Relaxed structures: Pb2SnSTeSe

In Pb2SnSTeSe, every Pb atom was replaced by Cd or Hg. Each began in the structure of Pb2SnSTeSe, and the atoms and the lattice relaxed within its symmetry.

Pb2SnSTeSe (Cmcm), unstable to distortion according to a learned potential, relaxed in r2SCAN (VASP):
{"group": "Cmcm", "cell": {"a": 6.236, "b": 18.557, "c": 6.234}, "sites": [["Pb", "4c", 0, 0.0898, 0.25], ["Pb", "4c", 0, 0.4061, 0.25], ["S", "4c", 0, 0.2462, 0.25], ["Se", "4c", 0, 0.0885, 0.75], ["Sn", "4c", 0, 0.2431, 0.75], ["Te", "4c", 0, 0.4185, 0.75]]}

Pb2SnSTeSe (Cmcm), unstable to distortion according to a learned potential, relaxed in PBEsol (VASP):
{"group": "Cmcm", "cell": {"a": 6.154, "b": 18.276, "c": 6.148}, "sites": [["Pb", "4c", 0, 0.0853, 0.25], ["Pb", "4c", 0, 0.4041, 0.25], ["S", "4c", 0, 0.2465, 0.25], ["Se", "4c", 0, 0.0855, 0.75], ["Sn", "4c", 0, 0.2452, 0.75], ["Te", "4c", 0, 0.4176, 0.75]]}

Cd2SnSTeSe (Cmcm), relaxed in PBEsol (VASP):
{"group": "Cmcm", "cell": {"a": 5.792, "b": 17.423, "c": 5.773}, "sites": [["Cd", "4c", 0, 0.0842, 0.25], ["Cd", "4c", 0, 0.4015, 0.25], ["S", "4c", 0, 0.2471, 0.25], ["Se", "4c", 0, 0.0828, 0.75], ["Sn", "4c", 0, 0.2455, 0.75], ["Te", "4c", 0, 0.4238, 0.75]]}

Hg2SnSTeSe (Cmcm), unstable to distortion according to a learned potential, relaxed in PBEsol (VASP):
{"group": "Cmcm", "cell": {"a": 5.768, "b": 17.751, "c": 5.76}, "sites": [["Hg", "4c", 0, 0.0861, 0.25], ["Hg", "4c", 0, 0.4052, 0.25], ["S", "4c", 0, 0.2495, 0.25], ["Se", "4c", 0, 0.0884, 0.75], ["Sn", "4c", 0, 0.2453, 0.75], ["Te", "4c", 0, 0.4212, 0.75]]}

Cd2SnSTeSe (Cmcm), held on the lattice of Pb2SnSTeSe, relaxed in r2SCAN (VASP):
{"group": "Cmcm", "cell": {"a": 6.244, "b": 18.575, "c": 6.24}, "sites": [["Cd", "4c", 0, 0.0649, 0.25], ["Cd", "4c", 0, 0.4003, 0.25], ["S", "4c", 0, 0.2592, 0.25], ["Se", "4c", 0, 0.0819, 0.75], ["Sn", "4c", 0, 0.2493, 0.75], ["Te", "4c", 0, 0.4205, 0.75]]}

Cd2SnSTeSe (Cmcm), held on the lattice of Pb2SnSTeSe, relaxed in PBEsol (VASP):
{"group": "Cmcm", "cell": {"a": 6.154, "b": 18.226, "c": 6.146}, "sites": [["Cd", "4c", 0, 0.0696, 0.25], ["Cd", "4c", 0, 0.4025, 0.25], ["S", "4c", 0, 0.2578, 0.25], ["Se", "4c", 0, 0.084, 0.75], ["Sn", "4c", 0, 0.2466, 0.75], ["Te", "4c", 0, 0.4236, 0.75]]}
